Relaxed structures: IrAl2

In IrAl2, one Al atom in 36 (13-fold site) was replaced by Zn or Sn. All runs used one cell of 54 atoms, in which the atoms and the lattice relaxed.

IrAl2 (P31m), relaxed in r2SCAN:
{"group": "P31m", "cell": {"a": 7.106, "c": 2.97}, "sites": [["Al", "3c", 0, 0.3738, 0.9999], ["Al", "3c", 0, 0.7151, 0.5001], ["Ir", "1a", 0, 0, 0.9999], ["Ir", "2b", "1/3", "2/3", 0.5]]}

IrAl2 (started in P31m), relaxed in PBEsol:
{"group": "P-62m", "cell": {"a": 7.102, "c": 2.965}, "sites": [["Al", "3f", 0, 0.715, 0], ["Al", "3g", 0, 0.3742, 0.5], ["Ir", "1b", 0, 0, 0.5], ["Ir", "2c", "1/3", "2/3", 0]]}

Zn substituting for Al (13-fold site) in IrAl2 (P31m), 1 in 36, relaxed in r2SCAN:
54
Lattice="7.1119 0.0115 5.9391 -3.5466 6.143 5.9398 -3.5659 -6.1533 5.9391" pbc="T T T"
Ir -0.003 0.006 2.958
Al -1.008 -1.746 4.445
Al 2.017 0 4.445
Al -1.011 1.75 4.45
Al -2.234 -3.845 5.936
Al 1.324 -2.293 5.94
Al -2.653 -0.007 5.941
Ir 0.001 -0.001 5.94
Al 4.447 0.012 5.936
Al 1.332 2.294 5.941
Al -2.22 3.845 5.938
Ir -0.011 -4.096 7.419
Ir -3.52 -2.041 7.437
Ir 3.553 -2.038 7.419
Al -1.007 -1.749 7.434
Al 2.018 -0.003 7.434
Al -1.008 1.746 7.428
Ir -3.553 2.041 7.425
Ir 3.528 2.028 7.437
Ir 0.008 4.097 7.425
Al -2.238 -3.85 8.906
Al 1.33 -2.303 8.928
Al -2.654 -0.01 8.915
Ir 0.004 -0.007 8.924
Al 4.454 0.013 8.906
Al 1.336 2.294 8.915
Al -2.221 3.848 8.902
Al 2.524 -4.372 10.408
Ir -0.036 -4.128 10.38
Ir -3.558 -2.053 10.402
Ir 3.593 -2.032 10.38
Al -0.996 -1.759 10.424
Al -5.089 -0.008 10.39
Al 2.021 -0.017 10.424
Al -1.017 1.762 10.386
Ir -3.557 2.045 10.39
Ir 3.557 2.055 10.402
Ir 0.007 4.103 10.39
Al 2.552 4.404 10.39
Ir 3.543 -6.136 11.874
Zn 1.337 -2.316 11.88
Al -2.663 0 11.881
Ir -0.024 0.041 11.883
Al 1.332 2.306 11.881
Al 2.522 -4.368 13.342
Al -0.996 -1.756 13.343
Al 2.019 -0.015 13.343
Al -5.089 -0.005 13.356
Al -1.018 1.763 13.377
Al 2.549 4.404 13.356
Al 1.33 -2.303 14.837
Al -2.656 -0.006 14.847
Ir 0.001 -0.001 14.846
Al 1.333 2.297 14.847

Zn substituting for Al (13-fold site) in IrAl2 (P31m), 1 in 36, relaxed in PBEsol:
54
Lattice="7.1076 0.0109 5.9258 -3.5452 6.1404 5.9268 -3.5632 -6.1499 5.9258" pbc="T T T"
Ir -0.004 0.006 2.951
Al -1.008 -1.747 4.434
Al 2.017 0 4.434
Al -1.011 1.751 4.44
Al -2.229 -3.841 5.923
Al 1.324 -2.294 5.927
Al -2.653 -0.007 5.928
Ir 0.001 -0.001 5.926
Al 4.441 0.01 5.923
Al 1.332 2.295 5.928
Al -2.217 3.841 5.924
Ir -0.011 -4.092 7.403
Ir -3.52 -2.041 7.419
Ir 3.549 -2.036 7.403
Al -1.007 -1.749 7.418
Al 2.018 -0.002 7.418
Al -1.008 1.746 7.411
Ir -3.55 2.039 7.408
Ir 3.527 2.028 7.419
Ir 0.009 4.094 7.408
Al -2.235 -3.845 8.887
Al 1.329 -2.303 8.911
Al -2.657 -0.009 8.894
Ir 0.003 -0.006 8.904
Al 4.447 0.013 8.887
Al 1.337 2.296 8.894
Al -2.219 3.843 8.882
Al 2.521 -4.367 10.387
Ir -0.034 -4.125 10.358
Ir -3.555 -2.051 10.378
Ir 3.589 -2.033 10.358
Al -0.994 -1.759 10.401
Al -5.085 -0.008 10.367
Al 2.021 -0.019 10.401
Al -1.018 1.763 10.364
Ir -3.555 2.045 10.367
Ir 3.554 2.053 10.378
Ir 0.007 4.101 10.367
Al 2.549 4.4 10.367
Ir 3.541 -6.133 11.848
Zn 1.338 -2.317 11.853
Al -2.664 0 11.855
Ir -0.023 0.04 11.856
Al 1.332 2.307 11.855
Al 2.519 -4.363 13.31
Al -0.994 -1.756 13.314
Al -5.084 -0.004 13.327
Al 2.018 -0.017 13.314
Al -1.018 1.764 13.347
Al 2.546 4.4 13.327
Al 1.33 -2.304 14.802
Al -2.657 -0.006 14.813
Ir 0 0.001 14.814
Al 1.334 2.299 14.813

Sn substituting for Al (13-fold site) in IrAl2 (P31m), 1 in 36, relaxed in r2SCAN:
54
Lattice="7.1234 -0.0005 5.9657 -3.5619 6.1693 5.9653 -3.5613 -6.1693 5.9657" pbc="T T T"
Ir 0.006 -0.01 2.989
Al -1.002 -1.76 4.476
Al 2.025 -0.012 4.476
Al -1.011 1.751 4.482
Al -2.228 -3.863 5.966
Al 1.333 -2.309 5.955
Al -2.658 0.007 5.966
Ir -0.001 0.002 5.967
Al 4.46 -0.002 5.966
Al 1.323 2.306 5.966
Al -2.236 3.872 5.976
Ir 0.006 -4.118 7.448
Ir 3.563 -2.064 7.448
Al -1.008 -1.757 7.448
Al 2.026 -0.006 7.448
Ir -3.526 -2.051 7.489
Al -1.013 1.755 7.457
Ir 3.539 2.029 7.489
Ir -3.556 2.07 7.458
Ir -0.015 4.115 7.458
Al -2.228 -3.875 8.946
Al 1.329 -2.303 8.882
Ir 0.001 -0.002 8.949
Al 4.47 -0.009 8.946
Al -2.23 3.862 8.95
Al -2.659 0.015 8.95
Al 1.316 2.311 8.95
Al 2.564 -4.442 10.397
Ir -0.022 -4.138 10.408
Ir -3.575 -2.058 10.448
Ir 3.595 -2.05 10.408
Al -1.055 -1.747 10.395
Al 2.041 0.041 10.395
Al -1.014 1.756 10.439
Ir -3.557 2.053 10.441
Ir 3.57 2.067 10.448
Ir 0.001 4.107 10.441
Al -5.096 0.009 10.451
Al 2.54 4.418 10.451
Ir 3.556 -6.159 11.932
Sn 1.343 -2.326 11.932
Al -2.666 -0.003 11.931
Ir -0.006 0.01 11.93
Al 1.335 2.308 11.931
Al -5.1 0.002 13.421
Al -1.011 1.751 13.416
Al 2.548 4.418 13.421
Al 2.564 -4.44 13.465
Al -1.057 -1.75 13.462
Al 2.044 0.04 13.462
Al -2.674 -0.004 14.914
Ir 0.008 -0.013 14.907
Al 1.341 2.314 14.914
Al 1.328 -2.3 14.978

Sn substituting for Al (13-fold site) in IrAl2 (P31m), 1 in 36, relaxed in PBEsol:
54
Lattice="7.1197 0.0003 5.9531 -3.5594 6.165 5.9529 -3.5601 -6.1657 5.9531" pbc="T T T"
Ir 0.006 -0.01 2.982
Al -1.002 -1.76 4.466
Al 2.025 -0.012 4.466
Al -1.011 1.751 4.473
Al 1.334 -2.31 5.943
Al -2.226 -3.857 5.953
Al -2.661 0.006 5.953
Ir -0.001 0.001 5.954
Al 4.453 -0.001 5.953
Al 1.326 2.308 5.953
Al -2.232 3.866 5.964
Ir 0.005 -4.114 7.432
Ir 3.56 -2.061 7.432
Al -1.008 -1.757 7.434
Al 2.025 -0.005 7.434
Al -1.013 1.755 7.441
Ir -3.555 2.067 7.442
Ir -0.013 4.112 7.442
Ir -3.525 -2.049 7.474
Ir 3.537 2.028 7.474
Al -2.226 -3.87 8.928
Al 1.329 -2.303 8.868
Al -2.661 0.015 8.933
Ir 0.001 -0.002 8.932
Al 4.465 -0.007 8.928
Al 1.318 2.312 8.933
Al -2.226 3.856 8.931
Al 2.562 -4.437 10.378
Ir -0.022 -4.136 10.385
Ir -3.575 -2.057 10.426
Ir 3.593 -2.049 10.385
Al -1.054 -1.748 10.377
Al -5.093 0.009 10.429
Al 2.041 0.039 10.377
Al -1.014 1.756 10.417
Ir -3.555 2.051 10.419
Ir 3.568 2.067 10.426
Ir 0.001 4.104 10.419
Al 2.539 4.415 10.429
Ir 3.554 -6.156 11.907
Sn 1.343 -2.327 11.906
Al -2.669 -0.002 11.906
Ir -0.006 0.01 11.905
Al 1.337 2.31 11.906
Al 2.56 -4.435 13.432
Al -1.055 -1.751 13.43
Al -5.096 0.002 13.394
Al 2.044 0.038 13.43
Al -1.011 1.752 13.388
Al 2.546 4.414 13.394
Al 1.328 -2.3 14.943
Al -2.675 -0.005 14.882
Ir 0.007 -0.013 14.875
Al 1.342 2.314 14.882
